Relaxed structures: UIr3

In UIr3, every U atom was replaced by Sc, Fe or Hf. Each began in the structure of UIr3, and the atoms and the lattice relaxed within its symmetry.

UIr3 (Pm-3m), relaxed in LDA (our DFT code):
{"group": "Pm-3m", "cell": {"a": 3.981}, "sites": [["Ir", "3c", 0, 0.5, 0.5], ["U", "1a", 0, 0, 0]]}

UIr3 (Pm-3m), relaxed in TM (VASP):
{"group": "Pm-3m", "cell": {"a": 4.003}, "sites": [["Ir", "3c", 0, 0.5, 0.5], ["U", "1a", 0, 0, 0]]}

UIr3 (Pm-3m), relaxed in rSCAN (VASP):
{"group": "Pm-3m", "cell": {"a": 4.03}, "sites": [["Ir", "3c", 0, 0.5, 0.5], ["U", "1a", 0, 0, 0]]}

UIr3 (Pm-3m), relaxed in HISS (our DFT code):
{"group": "Pm-3m", "cell": {"a": 3.987}, "sites": [["Ir", "3c", 0, 0.5, 0.5], ["U", "1a", 0, 0, 0]]}

UIr3 (Pm-3m), relaxed in HSE06 (our DFT code):
{"group": "Pm-3m", "cell": {"a": 3.999}, "sites": [["Ir", "3c", 0, 0.5, 0.5], ["U", "1a", 0, 0, 0]]}

ScIr3 (Pm-3m), relaxed in r2SCAN (our DFT code):
{"group": "Pm-3m", "cell": {"a": 3.918}, "sites": [["Ir", "3c", 0, 0.5, 0.5], ["Sc", "1a", 0, 0, 0]]}

ScIr3 (Pm-3m), relaxed in rSCAN (VASP):
{"group": "Pm-3m", "cell": {"a": 3.925}, "sites": [["Ir", "3c", 0, 0.5, 0.5], ["Sc", "1a", 0, 0, 0]]}

ScIr3 (Pm-3m), relaxed in HISS (our DFT code):
{"group": "Pm-3m", "cell": {"a": 3.896}, "sites": [["Ir", "3c", 0, 0.5, 0.5], ["Sc", "1a", 0, 0, 0]]}

ScIr3 (Pm-3m), relaxed in HSE06 (our DFT code):
{"group": "Pm-3m", "cell": {"a": 3.906}, "sites": [["Ir", "3c", 0, 0.5, 0.5], ["Sc", "1a", 0, 0, 0]]}

FeIr3 (Pm-3m), not the ground state, relaxed in r2SCAN (our DFT code) (doubtful):
{"group": "Pm-3m", "cell": {"a": 3.757}, "sites": [["Fe", "1a", 0, 0, 0], ["Ir", "3c", 0, 0.5, 0.5]]}

FeIr3 (Pm-3m), not the ground state, relaxed in LDA (our DFT code) (doubtful):
{"group": "Pm-3m", "cell": {"a": 3.722}, "sites": [["Fe", "1a", 0, 0, 0], ["Ir", "3c", 0, 0.5, 0.5]]}

FeIr3 (Pm-3m), not the ground state, relaxed in TM (VASP) (doubtful):
{"group": "Pm-3m", "cell": {"a": 3.747}, "sites": [["Fe", "1a", 0, 0, 0], ["Ir", "3c", 0, 0.5, 0.5]]}

FeIr3 (Pm-3m), not the ground state, relaxed in rSCAN (VASP) (doubtful):
{"group": "Pm-3m", "cell": {"a": 3.764}, "sites": [["Fe", "1a", 0, 0, 0], ["Ir", "3c", 0, 0.5, 0.5]]}

FeIr3 (Pm-3m), not the ground state, relaxed in HISS (our DFT code) (doubtful):
{"group": "Pm-3m", "cell": {"a": 3.734}, "sites": [["Fe", "1a", 0, 0, 0], ["Ir", "3c", 0, 0.5, 0.5]]}

FeIr3 (Pm-3m), not the ground state, relaxed in HSE06 (our DFT code) (doubtful):
{"group": "Pm-3m", "cell": {"a": 3.744}, "sites": [["Fe", "1a", 0, 0, 0], ["Ir", "3c", 0, 0.5, 0.5]]}

HfIr3 (Pm-3m), relaxed in rSCAN (VASP):
{"group": "Pm-3m", "cell": {"a": 3.942}, "sites": [["Hf", "1a", 0, 0, 0], ["Ir", "3c", 0, 0.5, 0.5]]}

HfIr3 (Pm-3m), relaxed in HISS (our DFT code):
{"group": "Pm-3m", "cell": {"a": 3.919}, "sites": [["Hf", "1a", 0, 0, 0], ["Ir", "3c", 0, 0.5, 0.5]]}

FeIr3 (Pm-3m), held on the lattice of UIr3, spin-polarized, relaxed in r2SCAN (our DFT code):
{"group": "Pm-3m", "cell": {"a": 4.024}, "sites": [["Fe", "1a", 0, 0, 0], ["Ir", "3c", 0, 0.5, 0.5]]}

FeIr3 (Pm-3m), held on the lattice of UIr3, spin-polarized, relaxed in PBEsol (our DFT code):
{"group": "Pm-3m", "cell": {"a": 4.001}, "sites": [["Fe", "1a", 0, 0, 0], ["Ir", "3c", 0, 0.5, 0.5]]}

FeIr3 (Pm-3m), held on the lattice of UIr3, spin-polarized, relaxed in LDA (our DFT code):
{"group": "Pm-3m", "cell": {"a": 3.981}, "sites": [["Fe", "1a", 0, 0, 0], ["Ir", "3c", 0, 0.5, 0.5]]}

FeIr3 (Pm-3m), held on the lattice of UIr3, spin-polarized, relaxed in TM (VASP):
{"group": "Pm-3m", "cell": {"a": 4.003}, "sites": [["Fe", "1a", 0, 0, 0], ["Ir", "3c", 0, 0.5, 0.5]]}

FeIr3 (Pm-3m), held on the lattice of UIr3, spin-polarized, relaxed in rSCAN (VASP):
{"group": "Pm-3m", "cell": {"a": 4.03}, "sites": [["Fe", "1a", 0, 0, 0], ["Ir", "3c", 0, 0.5, 0.5]]}

FeIr3 (Pm-3m), held on the lattice of UIr3, spin-polarized, relaxed in HISS (our DFT code):
{"group": "Pm-3m", "cell": {"a": 3.987}, "sites": [["Fe", "1a", 0, 0, 0], ["Ir", "3c", 0, 0.5, 0.5]]}

FeIr3 (Pm-3m), held on the lattice of UIr3, spin-polarized, relaxed in HSE06 (our DFT code):
{"group": "Pm-3m", "cell": {"a": 3.999}, "sites": [["Fe", "1a", 0, 0, 0], ["Ir", "3c", 0, 0.5, 0.5]]}
